Computed properties of CoCu5Sn6 (R-3)

The starting structure is that of SnCu (P6_3/mmc), with 1/6 of the Cu replaced by Co in one ordered arrangement.

How was it computed?
GPAW relaxed the cell in PBE, with GPAW's PBE PAW data sets, plane waves to 650 eV, Gaussian smearing of 0.1 eV. A copy was also relaxed with the machine-learned potential SevenNet-l3i5.

Computing times, on virtual CPUs of a shared server
Method | k-points | One run
PBE (GPAW) | 5×5×5 | 87 s on 8 CPUs
SevenNet-l3i5 | n/a | under 1 s on 1 CPU
One run is the wall time to compute the 12-atom cell from scratch, at fixed geometry with those k-points, plus any analysis of its bands, orbitals and charges, which differs between methods.

The density of states is a broadened average over interpolated bands, and can be 20% or more from the value at the Fermi level itself. The properties listed below are for a state with no moment on Co.

Where are the atoms?
The crystal is trigonal (R-3). Its primitive cell in POSCAR format:
CoCu5Sn6
1.0
-3.5614 -2.0562 5.1417
3.5614 -2.0562 5.1417
0 4.1123 5.1417
Co Cu Sn
1 5 6
Direct
0.5 0.5 0.5
0.6705 0.6705 0.6705
0 0 0
0.8342 0.8342 0.8342
0.3295 0.3295 0.3295
0.1658 0.1658 0.1658
0.2588 0.5811 0.9012
0.4189 0.0988 0.7412
0.5811 0.9012 0.2588
0.7412 0.4189 0.0988
0.9012 0.2588 0.5811
0.0988 0.7412 0.4189

What does the calculation predict?
Property | Method and value
Formation energy (eV/atom) | PBE gives −0.031, SevenNet-l3i5 gives −0.026
Volume per atom (Å³) | PBE gives 18.83, SevenNet-l3i5 gives 18.81
Bulk modulus (GPa) | SevenNet-l3i5 gives 79
Density of states within 0.4 eV of E_F (states/eV per atom) | PBE gives 0.46

It has no band gap in PBE, and the states at the Fermi level are mainly Co d and Sn p.

What is known of its stability?
At 0 K, SevenNet-l3i5 finds no imaginary vibration at the zone centre.